Relaxed structures: SrAl2Se4

In SrAl2Se4, one Al atom in 16 was replaced by Cd or Sn. All runs used one cell of 56 atoms, in which the atoms and the lattice relaxed.

SrAl2Se4 (Cccm), relaxed in r2SCAN+rVV10:
{"group": "Cccm", "cell": {"a": 6.203, "b": 10.925, "c": 10.961}, "sites": [["Al", "8l", 0.0011, 0.2592, 0.5], ["Se", "8k", 0.25, 0.25, 0.3329], ["Se", "8l", 0.2365, 0.0833, 0], ["Sr", "4a", 0, 0, 0.25]]}

Cd substituting for Al in SrAl2Se4 (Cccm), 1 in 16, relaxed in r2SCAN:
56
Lattice="12.5634 -0.0176 0 -6.2659 -10.9921 0 -6.2817 0.0088 -11.0423" pbc="T T T"
Se 1.562 -8.267 -9.219
Se -4.722 -8.231 -9.215
Se 4.683 -2.771 -9.199
Se -1.344 -2.832 -9.124
Sr -0.04 -10.991 -8.274
Sr -3.147 -5.454 -8.324
Sr 3.15 -5.515 -8.272
Sr 0.023 -0.02 -8.289
Se -4.701 -2.726 -7.367
Se -7.846 -8.241 -7.344
Se -1.562 -8.23 -7.347
Se 1.619 -2.748 -7.312
Al -3.116 -2.64 -5.558
Se 1.486 -10.055 -5.522
Se -4.796 -10.046 -5.521
Al -3.126 -8.339 -5.526
Al 3.156 -8.348 -5.516
Al -6.28 -8.128 -5.522
Al 0.002 -8.137 -5.52
Se -4.607 -6.42 -5.532
Se 1.675 -6.429 -5.51
Se -1.64 -4.559 -5.54
Se 4.642 -4.568 -5.502
Al 0.032 -2.851 -5.518
Al 6.314 -2.86 -5.524
Al 3.166 -2.649 -5.484
Se -1.455 -0.932 -5.542
Se 4.826 -0.941 -5.501
Se -1.565 -8.25 -3.699
Se 4.719 -8.239 -3.695
Se 7.901 -2.757 -3.73
Se 1.581 -2.735 -3.676
Sr -6.321 -10.983 -2.769
Sr -3.132 -5.506 -2.771
Sr 6.304 -0.029 -2.754
Sr 3.135 -5.462 -2.719
Se 4.938 -2.841 -1.918
Se -4.72 -8.259 -1.823
Se 1.56 -8.24 -1.828
Se -1.599 -2.762 -1.843
Se -1.472 -10.085 0
Se 4.763 -10.039 0
Al -3.159 -8.384 0
Al 3.111 -8.325 0
Al 0 -8.15 0
Al 6.28 -8.154 0
Se -1.681 -6.468 0
Se 4.62 -6.428 0
Se 1.515 -4.654 0
Se 8.007 -4.614 0
Al -0.053 -2.88 0
Al 6.347 -2.906 0
Al 9.44 -2.67 0
Cd 3.181 -2.538 0
Se 1.249 -0.859 0
Se 7.794 -0.949 0

Cd substituting for Al in SrAl2Se4 (Cccm), 1 in 16, relaxed in PBEsol:
56
Lattice="12.4906 -0.0142 0 -6.2323 -10.7811 0 -6.2453 0.0071 -10.8526" pbc="T T T"
Se -4.689 -8.072 -9.009
Se 1.556 -8.108 -9.014
Se 4.662 -2.715 -8.998
Se -1.352 -2.777 -8.918
Sr -3.131 -5.348 -8.183
Sr -0.036 -10.783 -8.133
Sr 3.129 -5.404 -8.13
Sr 0.017 -0.015 -8.148
Se -7.803 -8.084 -7.264
Se -1.555 -8.069 -7.268
Se -4.686 -2.676 -7.281
Se 1.609 -2.69 -7.239
Al -3.106 -2.586 -5.463
Se -4.774 -9.899 -5.425
Se 1.471 -9.906 -5.427
Al -3.108 -8.182 -5.432
Al 3.137 -8.189 -5.421
Al -6.248 -7.966 -5.426
Al -0.002 -7.973 -5.426
Se 1.666 -6.255 -5.414
Se -4.579 -6.248 -5.439
Se -1.639 -4.52 -5.448
Se 4.607 -4.527 -5.405
Al 0.027 -2.801 -5.433
Al 6.273 -2.808 -5.419
Al 3.14 -2.593 -5.389
Se -1.45 -0.866 -5.448
Se 4.795 -0.873 -5.404
Se -1.557 -8.091 -3.589
Se 4.69 -8.076 -3.584
Se 1.559 -2.684 -3.572
Se 7.854 -2.697 -3.614
Sr -6.282 -10.776 -2.72
Sr -3.117 -5.397 -2.723
Sr 3.115 -5.355 -2.67
Sr 6.262 -0.023 -2.705
Se 4.893 -2.784 -1.935
Se -1.583 -2.708 -1.854
Se -4.69 -8.101 -1.839
Se 1.556 -8.079 -1.844
Se -1.45 -9.925 0
Se 4.741 -9.897 0
Al -3.139 -8.225 0
Al 3.098 -8.169 0
Al 0.008 -7.973 0
Al 6.247 -7.996 0
Se -1.677 -6.288 0
Se 4.598 -6.258 0
Se 1.509 -4.63 0
Se 7.955 -4.563 0
Al -0.038 -2.83 0
Al 6.29 -2.847 0
Al 9.386 -2.608 0
Cd 3.16 -2.524 0
Se 7.739 -0.881 0
Se 1.269 -0.806 0

Cd substituting for Al in SrAl2Se4 (Cccm), 1 in 16, relaxed in r2SCAN+rVV10:
56
Lattice="12.5243 -0.0166 0 -6.2471 -10.8845 0 -6.2621 0.0083 -10.9409" pbc="T T T"
Se -4.706 -8.152 -9.112
Se 1.557 -8.186 -9.116
Se 4.672 -2.743 -9.098
Se -1.343 -2.81 -9.02
Sr -0.041 -10.884 -8.198
Sr 3.139 -5.46 -8.195
Sr -3.139 -5.403 -8.246
Sr 0.022 -0.018 -8.213
Se -7.823 -8.161 -7.295
Se -1.56 -8.146 -7.298
Se -4.689 -2.698 -7.319
Se 1.616 -2.719 -7.262
Se -4.777 -9.965 -5.468
Se 1.485 -9.973 -5.473
Al -3.117 -8.256 -5.475
Al 3.145 -8.264 -5.466
Al 0 -8.055 -5.47
Al -6.263 -8.047 -5.471
Se -4.6 -6.337 -5.482
Se 1.662 -6.345 -5.459
Se -1.63 -4.533 -5.49
Se 4.632 -4.541 -5.451
Al 0.032 -2.822 -5.468
Al 6.294 -2.831 -5.473
Al -3.107 -2.614 -5.51
Se -1.457 -0.903 -5.492
Al 3.155 -2.622 -5.431
Se 4.805 -0.912 -5.449
Se 7.878 -2.727 -3.679
Se -1.561 -8.169 -3.646
Se 4.702 -8.154 -3.643
Se 1.574 -2.706 -3.622
Sr -6.303 -10.876 -2.743
Sr -3.123 -5.452 -2.746
Sr 3.123 -5.411 -2.695
Sr 6.284 -0.027 -2.728
Se 4.919 -2.818 -1.921
Se -4.705 -8.177 -1.825
Se 1.556 -8.16 -1.829
Se -1.59 -2.734 -1.843
Se -1.473 -10.005 0
Se 4.743 -9.959 0
Al -3.15 -8.303 0
Al 3.103 -8.242 0
Al 0.001 -8.07 0
Al 6.26 -8.074 0
Se -1.671 -6.387 0
Se 4.612 -6.345 0
Se 1.506 -4.632 0
Se 7.976 -4.586 0
Al -0.046 -2.851 0
Al 6.322 -2.879 0
Al 9.411 -2.643 0
Cd 3.173 -2.522 0
Se 7.772 -0.923 0
Se 1.26 -0.833 0

Sn substituting for Al in SrAl2Se4 (Cccm), 1 in 16, spin-polarized, relaxed in r2SCAN:
56
Lattice="12.575 -0.0672 0 -6.2288 -10.9968 0 -6.2875 0.0336 -11.0694" pbc="T T T"
Se 1.574 -8.284 -9.248
Se -4.721 -8.23 -9.24
Se 4.701 -2.811 -9.22
Se -1.28 -2.907 -9.127
Sr -0.047 -10.994 -8.275
Sr 3.181 -5.552 -8.288
Sr -3.122 -5.49 -8.311
Sr 0.05 -0.028 -8.3
Se -7.827 -8.243 -7.365
Se -1.542 -8.246 -7.353
Se -4.669 -2.713 -7.395
Se 1.645 -2.767 -7.322
Al 6.35 -2.896 -5.552
Al -3.097 -2.651 -5.573
Se -1.432 -0.945 -5.562
Se 1.513 -10.083 -5.539
Se -4.775 -10.05 -5.53
Al 3.185 -8.382 -5.541
Al -3.102 -8.348 -5.528
Al 0.026 -8.164 -5.526
Al -6.261 -8.13 -5.544
Se 1.705 -6.461 -5.53
Se -4.583 -6.427 -5.54
Se -1.615 -4.569 -5.539
Se 4.673 -4.602 -5.531
Al 0.063 -2.862 -5.518
Al 3.19 -2.685 -5.497
Se 4.855 -0.978 -5.508
Se -1.539 -8.277 -3.705
Se 4.745 -8.279 -3.716
Se 7.932 -2.8 -3.747
Se 1.618 -2.747 -3.674
Sr -6.334 -10.961 -2.794
Sr -3.106 -5.518 -2.781
Sr 3.166 -5.523 -2.758
Sr 6.337 -0.062 -2.77
Se 5.007 -2.941 -1.942
Se -4.713 -8.25 -1.821
Se 1.567 -8.264 -1.829
Se -1.586 -2.777 -1.849
Se -1.47 -10.125 0
Se 4.752 -10.071 0
Al -3.148 -8.396 0
Al 3.122 -8.348 0
Al 0.012 -8.189 0
Al 6.285 -8.193 0
Se -1.649 -6.49 0
Se 4.63 -6.454 0
Se 8.055 -4.687 0
Se 1.634 -4.539 0
Al 6.418 -2.985 0
Al -0.066 -2.855 0
Al 9.468 -2.726 0
Sn 3.244 -2.395 0
Se 7.811 -1.008 0
Se 1.117 -0.761 0

Sn substituting for Al in SrAl2Se4 (Cccm), 1 in 16, spin-polarized, relaxed in PBEsol:
56
Lattice="12.5044 -0.0604 0 -6.1985 -10.7865 0 -6.2522 0.0302 -10.8793" pbc="T T T"
Se -4.695 -8.075 -9.035
Se 1.564 -8.124 -9.042
Se 4.679 -2.748 -9.017
Se -1.271 -2.844 -8.917
Sr -3.112 -5.382 -8.172
Sr 0.046 -0.021 -8.159
Sr -0.047 -10.784 -8.128
Sr 3.162 -5.442 -8.146
Se -7.786 -8.088 -7.285
Se -1.538 -8.083 -7.274
Se -4.653 -2.66 -7.311
Se 1.633 -2.711 -7.247
Al -3.085 -2.597 -5.478
Se -1.427 -0.879 -5.471
Se -4.755 -9.902 -5.434
Se 1.497 -9.932 -5.445
Al -3.088 -8.191 -5.433
Al 3.165 -8.221 -5.446
Al -6.231 -7.968 -5.448
Al 0.021 -7.998 -5.431
Se -4.559 -6.254 -5.445
Se 1.694 -6.284 -5.434
Se 4.639 -4.56 -5.431
Se -1.613 -4.53 -5.448
Al 0.057 -2.811 -5.43
Al 6.309 -2.841 -5.449
Al 3.167 -2.627 -5.401
Se 4.825 -0.909 -5.408
Se -1.534 -8.118 -3.594
Se 4.715 -8.113 -3.606
Se 1.6 -2.69 -3.569
Se 7.885 -2.741 -3.632
Sr -6.299 -10.754 -2.751
Sr -3.09 -5.411 -2.733
Sr 3.14 -5.412 -2.708
Sr 6.298 -0.051 -2.72
Se 4.981 -2.874 -1.963
Se -1.573 -2.718 -1.862
Se -4.688 -8.094 -1.837
Se 1.557 -8.105 -1.845
Se -1.461 -9.982 0
Se 4.736 -9.93 0
Al -3.134 -8.245 0
Al 3.103 -8.197 0
Al 0.013 -8.027 0
Al 6.252 -8.03 0
Se -1.646 -6.321 0
Se 4.601 -6.285 0
Se 8.011 -4.631 0
Se 1.609 -4.53 0
Al 6.376 -2.918 0
Al -0.059 -2.812 0
Al 9.417 -2.655 0
Sn 3.22 -2.367 0
Se 7.763 -0.928 0
Se 1.131 -0.704 0

Sn substituting for Al in SrAl2Se4 (Cccm), 1 in 16, spin-polarized, relaxed in r2SCAN+rVV10:
56
Lattice="12.5358 -0.0642 0 -6.2113 -10.8889 0 -6.2679 0.0321 -10.9688" pbc="T T T"
Se -4.706 -8.15 -9.138
Se 1.569 -8.201 -9.145
Se 4.688 -2.78 -9.119
Se -1.278 -2.885 -9.025
Sr -0.049 -10.887 -8.198
Sr 3.17 -5.495 -8.212
Sr -3.117 -5.436 -8.237
Sr 0.047 -0.026 -8.226
Se -7.804 -8.165 -7.317
Se -1.539 -8.161 -7.305
Se -4.656 -2.682 -7.348
Se 1.64 -2.737 -7.272
Se -4.756 -9.97 -5.479
Se 1.512 -10.002 -5.489
Al -3.094 -8.266 -5.478
Al 3.174 -8.298 -5.491
Al -6.243 -8.05 -5.493
Al 0.024 -8.082 -5.475
Se 1.692 -6.376 -5.479
Se -4.576 -6.344 -5.49
Se 4.662 -4.574 -5.48
Se -1.605 -4.542 -5.489
Al 6.329 -2.864 -5.502
Al 0.061 -2.832 -5.467
Al -3.089 -2.624 -5.525
Se -1.435 -0.915 -5.514
Se 4.832 -0.947 -5.455
Al 3.179 -2.657 -5.444
Se -1.536 -8.197 -3.652
Se 4.729 -8.193 -3.664
Se 7.908 -2.769 -3.697
Se 1.611 -2.714 -3.62
Sr -6.317 -10.854 -2.77
Sr -3.098 -5.463 -2.756
Sr 3.151 -5.468 -2.732
Sr 6.315 -0.059 -2.743
Se 4.99 -2.917 -1.944
Se -4.699 -8.169 -1.823
Se 1.561 -8.182 -1.831
Se -1.58 -2.748 -1.85
Se -1.472 -10.046 0
Se 4.732 -9.991 0
Al -3.14 -8.314 0
Al 3.111 -8.265 0
Al 0.012 -8.109 0
Al 6.265 -8.112 0
Se -1.639 -6.408 0
Se 4.62 -6.372 0
Se 8.025 -4.657 0
Se 1.623 -4.519 0
Al 6.395 -2.956 0
Al -0.063 -2.83 0
Al 9.438 -2.694 0
Sn 3.235 -2.374 0
Se 7.788 -0.977 0
Se 1.126 -0.738 0
